Relaxed structures: KNaSrCaI6

A uniaxial stress strained KNaSrCaI6 along [11-20]. Positive strain is tensile. Indices refer to the conventional cell of the ordered crystal (R3). The atoms and the rest of the lattice relaxed, so that the only stress is the imposed one.

KNaSrCaI6 (R3), relaxed in PBEsol (VASP):
{"group": "R3", "cell": {"a": 8.24, "c": 21.625}, "sites": [["Ca", "3a", 0, 0, 0.7059], ["I", "9b", 0.0238, 0.3362, 0.779], ["I", "9b", 0.0642, 0.7051, 0.2797], ["K", "3a", 0, 0, 0.001], ["Na", "3a", 0, 0, 0.5098], ["Sr", "3a", 0, 0, 0.2017]]}

KNaSrCaI6 (R3), -2% uniaxial strain along [11-20], relaxed in PBEsol (VASP):
10
Lattice="4.0417 -2.3771 7.2623 0.0046 4.8115 7.2787 -4.0331 -2.3775 7.2574" pbc="T T T"
Sr 0 -0.006 4.379
K 4.02 -2.354 7.308
I 1.412 -2.523 9.718
I -2.866 -0.006 9.703
I 1.4 2.586 9.705
Na 0.017 0.044 11.134
I -1.382 -1.889 13.363
I 2.389 -0.239 13.365
I -0.91 2.238 13.364
Ca 0.023 0.031 15.376

KNaSrCaI6 (R3), -1% uniaxial strain along [11-20], relaxed in PBEsol (VASP):
10
Lattice="4.0801 -2.3766 7.2349 0.0017 4.7849 7.2444 -4.0771 -2.3768 7.2331" pbc="T T T"
Sr 0 -0.002 4.371
K 4.07 -2.365 7.269
I 1.447 -2.523 9.677
I -2.898 -0.012 9.67
I 1.425 2.569 9.674
Na 0.007 0.023 11.08
I -1.406 -1.902 13.311
I 2.381 -0.255 13.311
I -0.933 2.217 13.31
Ca 0.01 0.018 15.321

KNaSrCaI6 (R3), +1% uniaxial strain along [11-20], relaxed in PBEsol (VASP):
10
Lattice="4.1593 -2.3806 7.1804 -0.0016 4.7299 7.1711 -4.1627 -2.3806 7.1824" pbc="T T T"
Sr 0 0.002 4.353
K 0.009 4.719 7.18
I 1.518 -2.534 9.596
I -2.964 -0.029 9.603
I 1.47 2.529 9.598
Na -0.007 -0.022 10.968
I -1.444 -1.938 13.201
I 2.372 -0.292 13.201
I -0.969 2.171 13.202
Ca -0.01 -0.018 15.206

KNaSrCaI6 (R3), +2% uniaxial strain along [11-20], relaxed in PBEsol (VASP):
10
Lattice="4.199 -2.383 7.1524 -0.0028 4.7032 7.1333 -4.2055 -2.3836 7.156" pbc="T T T"
Sr 0.001 0.003 4.344
I 1.553 -2.54 9.556
I -2.998 -0.039 9.568
I 1.492 2.508 9.558
Na -0.013 -0.045 10.911
I -1.462 -1.957 13.142
I 2.37 -0.312 13.145
I -0.987 2.148 13.147
K -4.189 2.298 14.285
Ca -0.018 -0.037 15.147

KNaSrCaI6 (R3), +2% uniaxial strain along [11-20], relaxed in r2SCAN (GPAW):
10
Lattice="4.2338 -2.4012 7.2983 -0.0013 4.7466 7.2805 -4.2364 -2.4011 7.2999" pbc="T T T"
Sr 0.002 0.003 4.421
K 0.018 4.727 7.328
I 1.544 -2.545 9.749
I 1.501 2.511 9.747
I -3 -0.027 9.758
Na -0.008 -0.042 11.16
I -1.458 -1.999 13.398
I 2.417 -0.282 13.401
I -1.022 2.176 13.404
Ca -0.013 -0.031 15.435

KNaSrCaI6 (R3), +2% uniaxial strain along [11-20], other dimensions held, relaxed in PBEsol (VASP):
10
Lattice="4.2022 -2.3786 7.2081 0 4.7572 7.2081 -4.2022 -2.3786 7.2081" pbc="T T T"
Sr 0.002 0.014 4.377
I 1.554 -2.548 9.636
I -3.005 -0.017 9.639
I 1.505 2.573 9.653
Na -0.003 -0.011 11.01
I -1.466 -1.914 13.259
I 2.382 -0.283 13.253
I -0.972 2.196 13.258
K -4.191 2.362 14.413
Ca -0.008 0.007 15.27
